Relaxed structures: BaLaZn2Si2

In BaLaZn2Si2, every Si atom was replaced by Ga or Ge. Each began in the structure of BaLaZn2Si2, and the atoms and the lattice relaxed within its symmetry.

BaLaZn2Si2 (P-3m1), relaxed in AM05 (Quantum ESPRESSO):
{"group": "P-3m1", "cell": {"a": 4.239, "c": 9.164}, "sites": [["Ba", "1a", 0, 0, 0], ["La", "1b", 0, 0, 0.5], ["Si", "2d", "1/3", "2/3", 0.7258], ["Zn", "2d", "1/3", "2/3", 0.276]]}

BaLaZn2Si2 (P-3m1), relaxed in LAK (VASP):
{"group": "P-3m1", "cell": {"a": 4.323, "c": 9.427}, "sites": [["Ba", "1a", 0, 0, 0], ["La", "1b", 0, 0, 0.5], ["Si", "2d", "1/3", "2/3", 0.7289], ["Zn", "2d", "1/3", "2/3", 0.2721]]}

BaLaZn2Si2 (P-3m1), relaxed in rMS-RPBEl (VASP):
{"group": "P-3m1", "cell": {"a": 4.29, "c": 9.318}, "sites": [["Ba", "1a", 0, 0, 0], ["La", "1b", 0, 0, 0.5], ["Si", "2d", "1/3", "2/3", 0.7268], ["Zn", "2d", "1/3", "2/3", 0.2753]]}

BaLaZn2Si2 (P-3m1), relaxed in HSE03 (our DFT code):
{"group": "P-3m1", "cell": {"a": 4.303, "c": 9.285}, "sites": [["Ba", "1a", 0, 0, 0], ["La", "1b", 0, 0, 0.5], ["Si", "2d", "1/3", "2/3", 0.7268], ["Zn", "2d", "1/3", "2/3", 0.2753]]}

BaLaZn2Si2 (P-3m1), relaxed in vdW-DF (SIESTA):
{"group": "P-3m1", "cell": {"a": 4.398, "c": 9.34}, "sites": [["Ba", "1a", 0, 0, 0], ["La", "1b", 0, 0, 0.5], ["Si", "2d", "1/3", "2/3", 0.73], ["Zn", "2d", "1/3", "2/3", 0.2748]]}

BaLaZn2Ga2 (P-3m1), relaxed in PBEsol (our DFT code):
{"group": "P-3m1", "cell": {"a": 4.62, "c": 8.015}, "sites": [["Ba", "1a", 0, 0, 0], ["Ga", "2d", "1/3", "2/3", 0.6975], ["La", "1b", 0, 0, 0.5], ["Zn", "2d", "1/3", "2/3", 0.3047]]}

BaLaZn2Ga2 (P-3m1), relaxed in LAK (VASP):
{"group": "P-3m1", "cell": {"a": 4.736, "c": 8.332}, "sites": [["Ba", "1a", 0, 0, 0], ["Ga", "2d", "1/3", "2/3", 0.7026], ["La", "1b", 0, 0, 0.5], ["Zn", "2d", "1/3", "2/3", 0.3001]]}

BaLaZn2Ga2 (P-3m1), relaxed in rMS-RPBEl (VASP):
{"group": "P-3m1", "cell": {"a": 4.682, "c": 8.164}, "sites": [["Ba", "1a", 0, 0, 0], ["Ga", "2d", "1/3", "2/3", 0.6948], ["La", "1b", 0, 0, 0.5], ["Zn", "2d", "1/3", "2/3", 0.3054]]}

BaLaZn2Ga2 (P-3m1), relaxed in HSE03 (our DFT code):
{"group": "P-3m1", "cell": {"a": 4.693, "c": 8.246}, "sites": [["Ba", "1a", 0, 0, 0], ["Ga", "2d", "1/3", "2/3", 0.6966], ["La", "1b", 0, 0, 0.5], ["Zn", "2d", "1/3", "2/3", 0.3051]]}

BaLaZn2Ga2 (P-3m1), relaxed in HSE06 (our DFT code):
{"group": "P-3m1", "cell": {"a": 4.691, "c": 8.228}, "sites": [["Ba", "1a", 0, 0, 0], ["Ga", "2d", "1/3", "2/3", 0.6962], ["La", "1b", 0, 0, 0.5], ["Zn", "2d", "1/3", "2/3", 0.3056]]}

BaLaZn2Ga2 (P-3m1), relaxed in vdW-DF (SIESTA):
{"group": "P-3m1", "cell": {"a": 4.781, "c": 8.325}, "sites": [["Ba", "1a", 0, 0, 0], ["Ga", "2d", "1/3", "2/3", 0.7039], ["La", "1b", 0, 0, 0.5], ["Zn", "2d", "1/3", "2/3", 0.2971]]}

BaLaZn2Ge2 (P-3m1), relaxed in PBEsol (our DFT code):
{"group": "P-3m1", "cell": {"a": 4.302, "c": 9.142}, "sites": [["Ba", "1a", 0, 0, 0], ["Ge", "2d", "1/3", "2/3", 0.7283], ["La", "1b", 0, 0, 0.5], ["Zn", "2d", "1/3", "2/3", 0.2768]]}

BaLaZn2Ge2 (P-3m1), relaxed in AM05 (Quantum ESPRESSO):
{"group": "P-3m1", "cell": {"a": 4.299, "c": 9.155}, "sites": [["Ba", "1a", 0, 0, 0], ["Ge", "2d", "1/3", "2/3", 0.728], ["La", "1b", 0, 0, 0.5], ["Zn", "2d", "1/3", "2/3", 0.2785]]}

BaLaZn2Ge2 (P-3m1), relaxed in LAK (VASP):
{"group": "P-3m1", "cell": {"a": 4.401, "c": 9.479}, "sites": [["Ba", "1a", 0, 0, 0], ["Ge", "2d", "1/3", "2/3", 0.7314], ["La", "1b", 0, 0, 0.5], ["Zn", "2d", "1/3", "2/3", 0.2751]]}

BaLaZn2Ge2 (P-3m1), relaxed in rMS-RPBEl (VASP):
{"group": "P-3m1", "cell": {"a": 4.357, "c": 9.315}, "sites": [["Ba", "1a", 0, 0, 0], ["Ge", "2d", "1/3", "2/3", 0.7277], ["La", "1b", 0, 0, 0.5], ["Zn", "2d", "1/3", "2/3", 0.2757]]}

BaLaZn2Ge2 (P-3m1), relaxed in HSE03 (our DFT code):
{"group": "P-3m1", "cell": {"a": 4.366, "c": 9.295}, "sites": [["Ba", "1a", 0, 0, 0], ["Ge", "2d", "1/3", "2/3", 0.7294], ["La", "1b", 0, 0, 0.5], ["Zn", "2d", "1/3", "2/3", 0.278]]}

BaLaZn2Ge2 (P-3m1), relaxed in HSE06 (our DFT code):
{"group": "P-3m1", "cell": {"a": 4.362, "c": 9.29}, "sites": [["Ba", "1a", 0, 0, 0], ["Ge", "2d", "1/3", "2/3", 0.7297], ["La", "1b", 0, 0, 0.5], ["Zn", "2d", "1/3", "2/3", 0.2785]]}

BaLaZn2Ge2 (P-3m1), relaxed in vdW-DF (SIESTA):
{"group": "P-3m1", "cell": {"a": 4.499, "c": 9.31}, "sites": [["Ba", "1a", 0, 0, 0], ["Ge", "2d", "1/3", "2/3", 0.737], ["La", "1b", 0, 0, 0.5], ["Zn", "2d", "1/3", "2/3", 0.2833]]}

BaLaZn2Ge2 (P-3m1), held on the lattice of BaLaZn2Si2, relaxed in r2SCAN (our DFT code):
{"group": "P-3m1", "cell": {"a": 4.271, "c": 9.353}, "sites": [["Ba", "1a", 0, 0, 0], ["Ge", "2d", "1/3", "2/3", 0.7308], ["La", "1b", 0, 0, 0.5], ["Zn", "2d", "1/3", "2/3", 0.2746]]}

BaLaZn2Ge2 (P-3m1), held on the lattice of BaLaZn2Si2, relaxed in PBEsol (our DFT code):
{"group": "P-3m1", "cell": {"a": 4.238, "c": 9.154}, "sites": [["Ba", "1a", 0, 0, 0], ["Ge", "2d", "1/3", "2/3", 0.7288], ["La", "1b", 0, 0, 0.5], ["Zn", "2d", "1/3", "2/3", 0.2744]]}

BaLaZn2Ge2 (P-3m1), held on the lattice of BaLaZn2Si2, relaxed in LAK (VASP):
{"group": "P-3m1", "cell": {"a": 4.323, "c": 9.429}, "sites": [["Ba", "1a", 0, 0, 0], ["Ge", "2d", "1/3", "2/3", 0.7317], ["La", "1b", 0, 0, 0.5], ["Zn", "2d", "1/3", "2/3", 0.2723]]}

BaLaZn2Ge2 (P-3m1), held on the lattice of BaLaZn2Si2, relaxed in rMS-RPBEl (VASP):
{"group": "P-3m1", "cell": {"a": 4.291, "c": 9.315}, "sites": [["Ba", "1a", 0, 0, 0], ["Ge", "2d", "1/3", "2/3", 0.7295], ["La", "1b", 0, 0, 0.5], ["Zn", "2d", "1/3", "2/3", 0.2818]]}

BaLaZn2Ge2 (P-3m1), held on the lattice of BaLaZn2Si2, relaxed in HSE03 (our DFT code):
{"group": "P-3m1", "cell": {"a": 4.303, "c": 9.286}, "sites": [["Ba", "1a", 0, 0, 0], ["Ge", "2d", "1/3", "2/3", 0.7299], ["La", "1b", 0, 0, 0.5], ["Zn", "2d", "1/3", "2/3", 0.2759]]}

BaLaZn2Ge2 (P-3m1), held on the lattice of BaLaZn2Si2, relaxed in HSE06 (our DFT code):
{"group": "P-3m1", "cell": {"a": 4.301, "c": 9.28}, "sites": [["Ba", "1a", 0, 0, 0], ["Ge", "2d", "1/3", "2/3", 0.7303], ["La", "1b", 0, 0, 0.5], ["Zn", "2d", "1/3", "2/3", 0.2766]]}

BaLaZn2Ge2 (P-3m1), held on the lattice of BaLaZn2Si2, relaxed in vdW-DF (SIESTA):
{"group": "P-3m1", "cell": {"a": 4.399, "c": 9.341}, "sites": [["Ba", "1a", 0, 0, 0], ["Ge", "2d", "1/3", "2/3", 0.7364], ["La", "1b", 0, 0, 0.5], ["Zn", "2d", "1/3", "2/3", 0.2803]]}
